Crystal record: Ti4GeSi (I422)

Ti4GeSi was built from Hf4GeSi (I422) by replacing Hf by Ti.

How was it computed?
Our DFT code relaxed the cell in r2SCAN, with our DFT code's soft PAW datasets, plane waves to 500 eV, Gaussian smearing of 0.1 eV. A copy was also relaxed with PBEsol (our DFT code).

Computing times, on virtual CPUs of a shared AMD EPYC server
Method | k-points | One run
r2SCAN (our DFT code) | 9×9×9 | 52 s on 1 CPU
PBEsol (our DFT code) | 9×9×9 | 30 s on 1 CPU
SCAN+rVV10 (VASP) | 9×9×9 | not given
r2SCAN+rVV10 (VASP) | 9×9×9 | not given
HSE06 (our DFT code) | 7×7×7 | 59 s on 4 CPUs
HSE12 (our DFT code) | 7×7×7 | 55 s on 4 CPUs
RPA@r2SCAN (VASP) | n/a | not given
One run is the wall time to compute the 6-atom cell from scratch, at fixed geometry with those k-points, plus any analysis of its bands, orbitals and charges, which differs between methods. The RPA's time for a cell covers about twenty starts of its program, on the primitive cell and several k-meshes, which count as one run.

The plasma energy is the unscreened one, from the bands' slopes on the Fermi surface, which was sampled on a fine grid of its own, and not on the k-mesh. It is not the plasmon's energy, which is shifted by transitions between bands. Among metals that have been measured, Drude fits to optical data mostly come within 10% of such values for simple and noble metals. They are up to about 40% lower for transition metals and their compounds, and lower still for strongly correlated ones. The mean over directions is a root mean square, and can be far from the value in any one direction: here the values in the basal plane and along c differ by a factor of up to 1.6. The resistivity is only the part that phonons cause in a perfect, ordered crystal, by the Boltzmann equation with harmonic phonons and no thermal expansion. In tests, half of 74 compounds measured 1.1 to 2 times r2SCAN's value, or 1.2 to 2.1 times PBEsol's, in part from their defects. A quarter measured more, carbides often several times as much, and a few about a third less than was computed. The mean over directions is the inverse of the mean conductivity, and is near a polycrystal's value.

Where are the atoms?
data_Ti4GeSi
_symmetry_space_group_name_H-M 'I422'
_symmetry_Int_Tables_number 97
_cell_length_a 6.158
_cell_length_b 6.158
_cell_length_c 4.993
_cell_angle_alpha 90
_cell_angle_beta 90
_cell_angle_gamma 90
loop_
_atom_site_label
_atom_site_fract_x
_atom_site_fract_y
_atom_site_fract_z
Si1 0 0 0.5
Ge1 0 0 0
Ti1 0.1528 0.3472 0.25

What does the calculation predict?
Method | Formation energy (eV/atom) | Volume per atom (Å³) | Resistivity from phonons at 300 K (mean over directions), in μΩ cm | Drude plasma energy (mean over directions), in eV
r2SCAN | −0.669 | 15.78 | 28.5 | 3.18
PBEsol | −0.681 | 15.45 | 27.6 | 3.16

It has no band gap in r2SCAN, and the states at the Fermi level are mainly Ti d. It has none in HSE06 or HSE12 either.

What is known of its stability?
At 0 K, r2SCAN finds no imaginary vibration in a supercell of 48 atoms. The RPA's numerical error is about 5 meV per atom in a crystal with a clear gap and 15 in one without, or at times three times that, so it doesn't resolve smaller differences. In RPA@r2SCAN (VASP), at the r2SCAN geometry, this crystal's formation energy from the elements is −0.617 eV/atom.